Relaxed structures: In4PAs3

In In4PAs3, every In atom was replaced by Al or Ga. Each began in the structure of In4PAs3, and the atoms and the lattice relaxed within its symmetry.

In4PAs3 (Amm2), relaxed in PBEsol (our DFT code):
{"group": "Amm2", "cell": {"a": 4.269, "b": 8.541, "c": 12.058}, "sites": [["As", "2b", 0.5, 0, 0.9995], ["As", "4d", 0, 0.2492, 0.75], ["In", "2a", 0, 0, 0.1254], ["In", "2a", 0, 0, 0.6206], ["In", "4e", 0.5, 0.2451, 0.3771], ["P", "2b", 0.5, 0, 0.5003]]}

In4PAs3 (Amm2), relaxed in PBEsol+D3(BJ) (VASP):
{"group": "Amm2", "cell": {"a": 4.228, "b": 8.46, "c": 11.942}, "sites": [["As", "2b", 0.5, 0, 0.9994], ["As", "4d", 0, 0.2489, 0.75], ["In", "2a", 0, 0, 0.1255], ["In", "2a", 0, 0, 0.6204], ["In", "4e", 0.5, 0.2449, 0.3772], ["P", "2b", 0.5, 0, 0.5004]]}

Al4PAs3 (Amm2), relaxed in PBEsol+D3(BJ) (VASP):
{"group": "Amm2", "cell": {"a": 3.948, "b": 7.892, "c": 11.149}, "sites": [["Al", "2a", 0, 0, 0.1253], ["Al", "2a", 0, 0, 0.6202], ["Al", "4e", 0.5, 0.2448, 0.3772], ["As", "2b", 0.5, 0, 0.9995], ["As", "4d", 0, 0.2491, 0.7501], ["P", "2b", 0.5, 0, 0.5004]]}

Ga4PAs3 (Amm2), relaxed in PBEsol (our DFT code):
{"group": "Amm2", "cell": {"a": 3.965, "b": 7.926, "c": 11.194}, "sites": [["As", "2b", 0.5, 0, 0.9997], ["As", "4d", 0, 0.2497, 0.75], ["Ga", "2a", 0, 0, 0.1253], ["Ga", "2a", 0, 0, 0.6203], ["Ga", "4e", 0.5, 0.2448, 0.3772], ["P", "2b", 0.5, 0, 0.5001]]}

Ga4PAs3 (Amm2), held on the lattice of In4PAs3, relaxed in PBEsol (our DFT code):
{"group": "Amm2", "cell": {"a": 4.269, "b": 8.541, "c": 12.058}, "sites": [["As", "2b", 0.5, 0, 0.0003], ["As", "4d", 0, 0.2489, 0.25], ["Ga", "2a", 0, 0, 0.1255], ["Ga", "2a", 0, 0, 0.6206], ["Ga", "4e", 0.5, 0.2448, 0.3772], ["P", "2b", 0.5, 0, 0.4992]]}
